TaCrCN (Pmm2)

TaCrCN was derived from TaWCN (Pmm2; itself made from WN by substitution) by replacing W by Cr.

Structure relaxed by PBE in the program Quantum ESPRESSO. Relaxed separately: the machine-learned potential SevenNet-0.

Computing times, on virtual CPUs of a shared server
Method | k-points | One run
PBE (Quantum ESPRESSO) | 13×12×7 | 2.1 min on 1 CPU
SCAN (VASP) | 13×12×7 | not given
SevenNet-0 | n/a | under 1 s on 1 CPU
One run is the wall time to compute the 4-atom cell from scratch, at fixed geometry with those k-points, plus any analysis of its bands, orbitals and charges, which differs between methods.

The density of states is a broadened average over interpolated bands, and can be 20% or more from the value at the Fermi level itself. The properties listed below are for a state with no moment on Cr. The formation energy's elemental references include diamond-cubic C. The Fermi velocity is from interpolated bands, which at times puts it 10 to 20% too low.

Orthorhombic, Pmm2 (No. 25), with a = 2.764 Å, b = 2.888 Å, c = 4.917 Å
C 1a (0, 0, 0.686)
N 1b (0, 1/2, 0.154)
Ta 1d (1/2, 1/2, 0.497)
Cr 1c (1/2, 0, 0.996)

Property | Method and value
Formation energy (eV/atom) | PBE gives −0.440, SevenNet-0 gives −0.297
Volume per atom (Å³) | PBE gives 9.81, SevenNet-0 gives 9.86
Density of states at E_F (states/eV per atom) | PBE gives 0.20
Mean Fermi velocity (10⁵ m/s) | PBE gives 3.1

It has no band gap in PBE, and the states at the Fermi level are mainly Cr d and Ta d. Local-orbital PBEsol in the program CP2K disagrees on the formation energy, giving −0.613 eV/atom.

At 0 K, SevenNet-0 finds it unstable against strain.